Relaxed structures: Ba3Pt7Cu2

One point defect at a time was put into Ba3Pt7Cu2: Pt-on-Cu antisite; Pt vacancy (7-fold site). The perfect cell has 36 atoms. Its lattice was held, and the atoms relaxed.

A neutral Pt-on-Cu antisite in Ba3Pt7Cu2 (R-3m), 36-atom cell, relaxed in r2SCAN:
36
Lattice="2.7895 -1.6105 -8.7625 -8.3684 -4.8315 0 -8.3684 4.8315 0" pbc="T T T"
Ba -8.365 -1.61 -8.76
Ba -2.788 -1.614 -8.76
Cu -11.162 -0.017 -8.744
Cu -5.567 0.012 -8.744
Cu -0.007 0.004 -8.744
Pt -6.972 -4.024 -6.725
Pt -4.182 -4.021 -6.722
Pt -5.58 -1.611 -6.718
Pt -0.002 -1.613 -6.725
Pt -9.763 0.807 -6.718
Pt -6.977 0.801 -6.722
Pt -11.152 -1.589 -6.639
Pt -4.2 0.79 -6.639
Pt -1.378 0.796 -6.642
Ba -8.357 -1.605 -5.057
Ba -2.789 -1.623 -5.057
Ba -5.588 3.226 -5.078
Pt -5.578 -3.226 -4.397
Pt -8.364 1.612 -4.397
Pt -2.79 1.611 -4.354
Ba -11.147 0.007 -3.691
Ba -5.579 -0.013 -3.691
Ba -0.008 0.005 -3.698
Pt -13.948 0.025 -2.118
Pt -6.995 2.404 -2.118
Pt -4.167 2.406 -2.105
Pt -9.759 -2.414 -2.044
Pt -6.974 -2.414 -2.049
Pt -4.185 -2.415 -2.044
Pt -8.369 0 -2.044
Pt -2.789 -0.005 -2.044
Pt -9.765 2.416 -2.049
Cu -8.364 -1.61 -0.018
Cu -2.788 -1.614 -0.018
Ba -0.009 0.005 -0.004
Pt -5.592 3.228 -0.029

A neutral Pt-on-Cu antisite in Ba3Pt7Cu2 (R-3m), 36-atom cell, relaxed in PBEsol:
36
Lattice="2.7599 -1.5934 -8.6802 -8.2796 -4.7802 0 -8.2796 4.7802 0" pbc="T T T"
Ba -8.269 -1.589 -8.679
Ba -2.758 -1.605 -8.679
Cu -11.044 -0.028 -8.668
Cu -5.498 0.018 -8.668
Cu -0.015 0.009 -8.666
Pt -6.9 -3.981 -6.649
Pt -4.136 -3.98 -6.647
Pt -11.034 -1.573 -6.565
Pt -5.52 -1.592 -6.645
Pt -0.003 -1.594 -6.649
Pt -9.661 0.796 -6.645
Pt -6.901 0.792 -6.647
Pt -4.155 0.782 -6.565
Pt -1.363 0.787 -6.57
Ba -8.268 -1.587 -5.003
Ba -2.759 -1.607 -5.003
Ba -5.53 3.193 -5.025
Pt -5.518 -3.188 -4.356
Pt -8.278 1.593 -4.356
Pt -2.758 1.592 -4.312
Ba -11.029 0.007 -3.662
Ba -5.521 -0.012 -3.662
Ba -0.008 0.005 -3.668
Pt -13.8 0.018 -2.108
Pt -6.916 2.382 -2.108
Pt -4.128 2.384 -2.092
Pt -9.655 -2.387 -2.036
Pt -6.901 -2.389 -2.043
Pt -4.139 -2.39 -2.038
Pt -8.279 -0.001 -2.038
Pt -2.761 -0.006 -2.036
Pt -9.661 2.391 -2.043
Cu -8.275 -1.592 -0.015
Cu -2.758 -1.598 -0.015
Ba -0.016 0.009 -0.004
Pt -5.534 3.195 -0.021

A neutral Pt vacancy (7-fold site) in Ba3Pt7Cu2 (R-3m), 36-atom cell, relaxed in r2SCAN:
35
Lattice="2.7895 -1.6105 -8.7625 -8.3684 -4.8315 0 -8.3684 4.8315 0" pbc="T T T"
Cu -8.355 -4.82 -8.747
Cu -0.073 -3.179 -8.727
Cu -11.161 -0.017 -8.747
Cu -5.502 -0.045 -8.707
Pt -4.213 -4.109 -6.709
Pt -9.706 -3.96 -6.709
Pt -6.963 -4.029 -6.717
Pt -11.15 -1.618 -6.717
Pt -5.481 -1.639 -6.725
Pt -0.063 -1.607 -6.693
Pt -4.111 0.735 -6.725
Pt -9.798 0.858 -6.693
Ba -8.31 -1.489 -5.152
Ba -5.655 3.11 -5.152
Ba -2.8 -1.604 -5.033
Pt -11.146 -3.207 -4.391
Pt -5.585 -3.239 -4.391
Pt -8.454 1.66 -4.363
Ba -8.364 -4.795 -3.701
Ba -11.187 -0.022 -3.701
Ba -5.575 -0.002 -3.704
Pt -9.763 -2.409 -2.057
Pt -6.975 -2.407 -2.064
Pt -13.953 -0.003 -2.057
Pt -8.379 0.006 -2.06
Pt -6.984 2.421 -2.06
Pt -4.192 2.413 -2.064
Pt -4.187 -2.42 -2.038
Pt -2.787 0.005 -2.038
Pt -9.771 2.42 -1.932
Cu -13.931 -1.601 -0.026
Cu -8.368 -1.629 -0.026
Ba -11.133 0.025 -0.002
Ba -5.575 -0.002 -0.01
Ba -8.377 4.797 -0.002

A neutral Pt vacancy (7-fold site) in Ba3Pt7Cu2 (R-3m), 36-atom cell, relaxed in PBEsol:
35
Lattice="2.7599 -1.5934 -8.6802 -8.2796 -4.7802 0 -8.2796 4.7802 0" pbc="T T T"
Cu -8.268 -4.772 -8.669
Cu -11.041 -0.015 -8.669
Cu -0.062 -3.151 -8.638
Cu -5.456 -0.037 -8.624
Pt -4.165 -4.061 -6.633
Pt -6.89 -3.988 -6.641
Pt -9.605 -3.923 -6.633
Pt -11.031 -1.599 -6.641
Pt -5.425 -1.618 -6.647
Pt -0.058 -1.59 -6.618
Pt -4.071 0.727 -6.647
Pt -9.692 0.845 -6.618
Ba -8.223 -1.476 -5.094
Ba -5.593 3.08 -5.094
Ba -2.77 -1.587 -4.979
Pt -11.028 -3.174 -4.348
Pt -5.525 -3.203 -4.348
Pt -8.365 1.643 -4.321
Ba -8.276 -4.749 -3.671
Ba -11.065 -0.019 -3.671
Ba -5.52 0 -3.683
Pt -9.658 -2.384 -2.05
Pt -6.901 -2.38 -2.059
Pt -13.804 -0.004 -2.05
Pt -4.149 2.387 -2.059
Pt -4.14 -2.392 -2.033
Pt -8.289 0.006 -2.05
Pt -2.758 0.002 -2.033
Pt -6.909 2.396 -2.05
Pt -9.669 2.396 -1.932
Cu -13.784 -1.586 -0.021
Cu -8.278 -1.61 -0.021
Ba -11.017 0.019 -0.003
Ba -5.516 -0.002 -0.012
Ba -8.285 4.751 -0.003
